Relaxed structures: Cd7ZnSe5Te3

In Cd7ZnSe5Te3, one Se atom in 10 (site 2 of 5) was replaced by P, Cl or As. All runs used one cell of 32 atoms, in which the atoms and the lattice relaxed.

Cd7ZnSe5Te3 (Pm), relaxed in r2SCAN:
{"group": "Pm", "cell": {"a": 7.636, "b": 4.401, "c": 14.426, "beta": 90.14}, "sites": [["Cd", "1a", 0.333, 0, 0.7574], ["Cd", "1a", 0.34, 0, 0.2307], ["Cd", "1a", 0.6499, 0, 0.4944], ["Cd", "1a", 0.6541, 0, 0.9958], ["Cd", "1b", 0.183, 0.5, 0.5079], ["Cd", "1b", 0.8246, 0.5, 0.2555], ["Cd", "1b", 0.8365, 0.5, 0.7616], ["Se", "1a", 0.3172, 0, 0.0462], ["Se", "1a", 0.3349, 0, 0.5721], ["Se", "1a", 0.6573, 0, 0.3094], ["Se", "1a", 0.6657, 0, 0.8127], ["Se", "1b", 0.1706, 0.5, 0.8218], ["Te", "1b", 0.1752, 0.5, 0.3126], ["Te", "1b", 0.833, 0.5, 0.5657], ["Te", "1b", 0.8493, 0.5, 0.0595], ["Zn", "1b", 0.1758, 0.5, 0.9934]]}

P substituting for Se (site 2 of 5) in Cd7ZnSe5Te3 (Pm), 1 in 10, spin-polarized, relaxed in r2SCAN:
32
Lattice="0 8.7562 0 -7.5798 4.3781 -0.0065 0.0122 -4.3781 14.4736" pbc="T T T"
Cd -2.621 4.378 0.092
Zn -6.251 6.565 0.096
Cd -2.625 8.756 0.08
Zn -6.251 10.947 0.096
Se -6.27 6.581 2.56
Se -6.27 10.931 2.56
Se -2.524 4.378 2.73
Se -2.539 8.756 2.709
Cd -1.215 2.176 3.457
Cd -5.07 4.378 3.512
Cd -1.215 6.58 3.457
Cd -5.053 8.756 3.647
Se -5.068 4.378 6.194
P -5.055 8.756 6.165
Te -1.244 2.146 6.298
Te -1.244 6.61 6.298
Cd -6.097 2.088 7.09
Cd -6.097 6.668 7.09
Cd -2.815 0 7.323
Cd -2.646 4.378 7.261
Te -6.241 2.199 9.918
Se -2.595 4.378 9.947
Te -6.241 6.558 9.918
Se -2.597 0 9.982
Cd -1.324 -2.197 10.772
Cd -1.324 2.197 10.772
Cd -5.008 0 11.146
Cd -4.982 4.378 11.146
Te -1.139 -2.189 13.596
Te -1.139 2.189 13.596
Se -5.165 0 13.797
Se -5.167 4.378 13.792

P substituting for Se (site 2 of 5) in Cd7ZnSe5Te3 (Pm), 1 in 10, spin-polarized, relaxed in PBEsol:
32
Lattice="0 8.6725 0 -7.5087 4.3362 -0.0046 0.0086 -4.3362 14.3431" pbc="T T T"
Cd -2.593 4.336 0.093
Zn -6.189 6.502 0.092
Cd -2.594 8.672 0.077
Zn -6.189 10.843 0.092
Se -6.21 6.52 2.544
Se -6.21 10.825 2.544
Se -2.499 4.336 2.709
Se -2.514 8.672 2.684
Cd -1.202 2.155 3.436
Cd -1.202 6.518 3.436
Cd -5.023 4.336 3.487
Cd -5.004 8.672 3.617
Se -5.026 4.336 6.144
P -5.009 8.672 6.111
Te -1.23 2.12 6.247
Te -1.23 6.553 6.247
Cd -6.043 2.064 7.033
Cd -6.043 6.608 7.033
Cd -2.619 4.336 7.187
Cd -2.792 0 7.255
Te -6.189 2.179 9.829
Se -2.58 4.336 9.85
Te -6.189 6.494 9.829
Se -2.582 0 9.886
Cd -1.32 -2.177 10.673
Cd -1.32 2.177 10.673
Cd -4.969 0 11.044
Cd -4.942 4.336 11.046
Te -1.131 -2.166 13.468
Te -1.131 2.166 13.468
Se -5.117 0 13.672
Se -5.119 4.336 13.668

Cl substituting for Se (site 2 of 5) in Cd7ZnSe5Te3 (Pm), 1 in 10, relaxed in r2SCAN:
32
Lattice="0 8.8715 0 -7.6533 4.4357 -0.0238 0.0451 -4.4357 14.4462" pbc="T T T"
Cd -2.659 4.436 0.022
Zn -6.293 6.651 0.058
Cd -2.666 8.871 0.065
Zn -6.293 11.092 0.058
Se -6.357 6.629 2.566
Se -6.357 11.114 2.566
Se -2.553 4.436 2.678
Se -2.571 8.871 2.737
Cd -5.145 8.871 3.278
Cd -1.266 2.228 3.382
Cd -5.086 4.436 3.449
Cd -1.266 6.643 3.382
Se -5.009 4.436 6.148
Te -1.273 2.247 6.245
Te -1.273 6.625 6.245
Cl -5.064 8.871 6.168
Cd -6.271 2.33 7.108
Cd -6.271 6.542 7.108
Cd -2.523 0 7.348
Cd -2.639 4.436 7.38
Te -6.27 2.206 9.912
Te -6.27 6.665 9.912
Se -2.569 0 9.993
Se -2.578 4.436 10.021
Cd -1.302 -2.221 10.796
Cd -1.302 2.221 10.796
Cd -5.002 0 11.113
Cd -5.026 4.436 11.108
Te -1.118 -2.226 13.618
Te -1.118 2.226 13.618
Se -5.192 0 13.762
Se -5.195 4.436 13.772

Cl substituting for Se (site 2 of 5) in Cd7ZnSe5Te3 (Pm), 1 in 10, relaxed in PBEsol:
32
Lattice="0 8.7918 0 -7.5837 4.3959 -0.0217 0.0412 -4.3959 14.3063" pbc="T T T"
Cd -2.633 4.396 0.013
Zn -6.233 6.594 0.054
Cd -2.644 8.792 0.062
Zn -6.233 10.99 0.054
Se -6.298 6.57 2.548
Se -6.298 11.014 2.548
Se -2.528 4.396 2.648
Se -2.542 8.792 2.711
Cd -5.094 8.792 3.264
Cd -1.252 2.21 3.352
Cd -5.037 4.396 3.42
Cd -1.252 6.582 3.352
Se -4.962 4.396 6.091
Cl -5.02 8.792 6.118
Te -1.263 2.231 6.183
Te -1.263 6.561 6.183
Cd -6.215 2.306 7.041
Cd -6.215 6.486 7.041
Cd -2.5 0 7.271
Cd -2.615 4.396 7.312
Te -6.22 2.186 9.82
Te -6.22 6.606 9.82
Se -2.554 0 9.895
Se -2.56 4.396 9.928
Cd -1.295 -2.199 10.69
Cd -1.295 2.199 10.69
Cd -4.965 0 11.005
Cd -4.989 4.396 10.995
Te -1.112 -2.207 13.485
Te -1.112 2.207 13.485
Se -5.148 0 13.63
Se -5.151 4.396 13.635

As substituting for Se (site 2 of 5) in Cd7ZnSe5Te3 (Pm), 1 in 10, spin-polarized, relaxed in r2SCAN:
32
Lattice="0 8.8015 0 -7.5664 4.4008 -0.0098 0.0186 -4.4008 14.5173" pbc="T T T"
Cd -2.62 4.401 0.088
Zn -6.246 6.591 0.079
Cd -2.618 8.802 0.073
Zn -6.246 11.012 0.079
Se -6.261 6.598 2.546
Se -6.261 11.005 2.546
Se -2.511 4.401 2.731
Se -2.519 8.802 2.704
Cd -1.217 2.188 3.461
Cd -5.056 4.401 3.514
Cd -1.217 6.613 3.461
Cd -5.056 8.802 3.562
Se -5.04 4.401 6.2
As -5.055 8.802 6.164
Te -1.249 2.162 6.309
Te -1.249 6.639 6.309
Cd -6.107 2.162 7.147
Cd -6.107 6.64 7.147
Cd -2.626 4.401 7.296
Cd -2.749 0 7.393
Se -2.566 0 10.037
Te -6.218 2.216 9.969
Se -2.58 4.401 9.982
Te -6.218 6.586 9.969
Cd -1.317 -2.218 10.816
Cd -1.317 2.218 10.816
Cd -4.991 0 11.168
Cd -4.968 4.401 11.193
Te -1.143 -2.199 13.64
Te -1.143 2.199 13.64
Se -5.155 0 13.825
Se -5.16 4.401 13.84

As substituting for Se (site 2 of 5) in Cd7ZnSe5Te3 (Pm), 1 in 10, spin-polarized, relaxed in PBEsol:
32
Lattice="0 8.7205 0 -7.4949 4.3602 -0.0079 0.0149 -4.3602 14.3886" pbc="T T T"
Cd -2.592 4.36 0.088
Zn -6.184 6.53 0.075
Cd -2.587 8.72 0.07
Zn -6.184 10.911 0.075
Se -6.201 6.538 2.529
Se -6.201 10.903 2.529
Se -2.485 4.36 2.709
Se -2.492 8.72 2.681
Cd -1.203 2.168 3.439
Cd -1.203 6.552 3.439
Cd -5.007 4.36 3.489
Cd -5.006 8.72 3.527
As -5.013 8.72 6.107
Se -4.997 4.36 6.151
Te -1.236 2.138 6.257
Te -1.236 6.582 6.257
Cd -6.052 2.141 7.092
Cd -6.052 6.579 7.092
Cd -2.598 4.36 7.225
Cd -2.727 0 7.324
Se -2.549 0 9.945
Te -6.166 2.197 9.882
Se -2.566 4.36 9.888
Te -6.166 6.523 9.882
Cd -1.312 -2.199 10.719
Cd -1.312 2.199 10.719
Cd -4.952 0 11.067
Cd -4.927 4.36 11.098
Te -1.135 -2.177 13.514
Te -1.135 2.177 13.514
Se -5.107 0 13.7
Se -5.111 4.36 13.72
